Relaxed structures: SnSi3C2Ge2

In SnSi3C2Ge2, a fraction x of the Sn atoms was replaced by Pb. Every composition used one cell of 16 atoms with 2 of these sites, and the atoms and the lattice relaxed.

SnSi3C2Ge2 (Pm), relaxed in PBE (VASP):
{"group": "Pm", "cell": {"a": 6.233, "b": 3.511, "c": 12.473, "beta": 100.18}, "sites": [["C", "1a", 0.4933, 0, 0.4501], ["C", "1a", 0.7757, 0, 0.2594], ["C", "1b", 0.2295, 0.5, 0.2599], ["C", "1b", 0.5023, 0.5, 0.0082], ["Ge", "1a", 0.008, 0, 0.0229], ["Ge", "1a", 0.2634, 0, 0.7681], ["Ge", "1b", 0.0076, 0.5, 0.4926], ["Ge", "1b", 0.7528, 0.5, 0.7632], ["Si", "1a", 0.0647, 0, 0.2184], ["Si", "1a", 0.3568, 0, 0.9633], ["Si", "1a", 0.7794, 0, 0.4126], ["Si", "1b", 0.0603, 0.5, 0.6875], ["Si", "1b", 0.3351, 0.5, 0.4116], ["Si", "1b", 0.7726, 0.5, 0.9572], ["Sn", "1a", 0.5333, 0, 0.6319], ["Sn", "1b", 0.5651, 0.5, 0.1931]]}

PbSi3C2Ge2 (Pm), relaxed in PBE (VASP):
{"group": "Pm", "cell": {"a": 6.24, "b": 3.196, "c": 14.319, "beta": 101.15}, "sites": [["C", "1a", 0.1236, 0, 0.5757], ["C", "1a", 0.5438, 0, 0.7351], ["C", "1b", 0.4373, 0.5, 0.9836], ["C", "1b", 0.9693, 0.5, 0.7353], ["Ge", "1a", 0.4857, 0, 0.2079], ["Ge", "1a", 0.9393, 0, 0.9482], ["Ge", "1b", 0.6078, 0.5, 0.513], ["Ge", "1b", 0.837, 0.5, 0.2002], ["Pb", "1a", 0.0033, 0, 0.3989], ["Pb", "1b", 0.3617, 0.5, 0.809], ["Si", "1a", 0.3213, 0, 0.0282], ["Si", "1a", 0.4236, 0, 0.6072], ["Si", "1a", 0.8473, 0, 0.7738], ["Si", "1b", 0.3666, 0.5, 0.3485], ["Si", "1b", 0.7384, 0.5, 0.0293], ["Si", "1b", 0.9942, 0.5, 0.606]]}
